Computed properties of La2CdO4 (Cmce)

This crystal was derived from La2CuO4 (Cmce) by replacing Cu by Cd.

How was it computed?
We optimised the atoms and lattice with plane-wave PBEsol in VASP, keeping the symmetry. We then ran the hybrid HSE06 (VASP) and r2SCAN (VASP) on the result. For comparison we relaxed it with the machine-learned potential SevenNet-0.

Computing times, on virtual CPUs of a shared Intel Xeon server
Method | k-points | One run
PBEsol (VASP) | 7×7×6 | 3.9 min on 12 CPUs
r2SCAN (VASP) | 7×7×6 | 12 min on 16 CPUs
HSE06 (VASP) | 4×4×3 | 49 min on 16 CPUs
SevenNet-0 | n/a | under 1 s on 1 CPU
One run is the wall time to compute the 14-atom cell from scratch, at fixed geometry with those k-points, plus any analysis of its bands, orbitals and charges, which differs between methods.

A machine-learned potential finds that this structure, once disturbed, distorts and gains at least 86 meV per atom. Optical values are for the mean permittivity over polarisations, from direct transitions, broadened by 0.1 eV or more, and lack excitons, local fields and phonons. They have a k-mesh of their own (10×10×8), which can leave them a few per cent off. For HSE06 they come from the transitions of PBEsol, all moved by the difference between the direct gaps, which can jump by a few tenths of an eV where that gap changes its k-point or its bands. The onset of absorption is not the band gap. In tests on known crystals, it was typically 23% too low in PBEsol and 8% too low in r2SCAN, but 9% too high with the hybrid HSE06. In tests on transparent crystals, the index at 589 nm was typically 11% too high in PBEsol and 6% too high in r2SCAN, and 3 or 4% off with the hybrid HSE06. In tests on known crystals, the index and extinction at 193 nm were typically 0.1 off, and at times 0.6. A method whose gap is too narrow can find absorption in a crystal that is really transparent at that wavelength.

Where are the atoms?
{"space_group": "Cmce (No. 64)", "abc_angstrom": [5.872, 12.469, 6.057], "angles": [90, 90, 90], "sites": [["O", "8e", 0.25, 0.0513, 0.25], ["O", "8f", 0, 0.3131, 0.3819], ["Cd", "4a", 0, 0, 0], ["La", "8f", 0, 0.3552, 0.0012]]}

La has 4 O at 2.22 to 2.41 Å; Cd has 6 O at 2.20 to 2.44 Å.

What does the calculation predict?
Band gap (eV): PBEsol gives 1.75, HSE06 gives 3.27, r2SCAN gives 2.38
Formation energy (eV/atom): PBEsol gives −2.659, SevenNet-0 gives −2.648
Volume per atom (Å³): PBEsol gives 15.84, SevenNet-0 gives 16.53
Onset of strong absorption (10 per μm), in eV: PBEsol gives 3.93, HSE06 gives 5.32, r2SCAN gives 4.54
Reflectance at 589 nm (%): PBEsol gives 16.3, HSE06 gives 13.2, r2SCAN gives 13.7
Refractive index at 589 nm: PBEsol gives 2.35, HSE06 gives 2.14, r2SCAN gives 2.18
Extinction coefficient at 193 nm: PBEsol gives 1.29, HSE06 gives 0.85, r2SCAN gives 1.32

In PBEsol the gap is nearly direct; the valence edge is mainly O p.

What is known of its stability?
At 0 K, SevenNet-0 finds it unstable, with imaginary vibration at the zone centre (down to 127i cm⁻¹).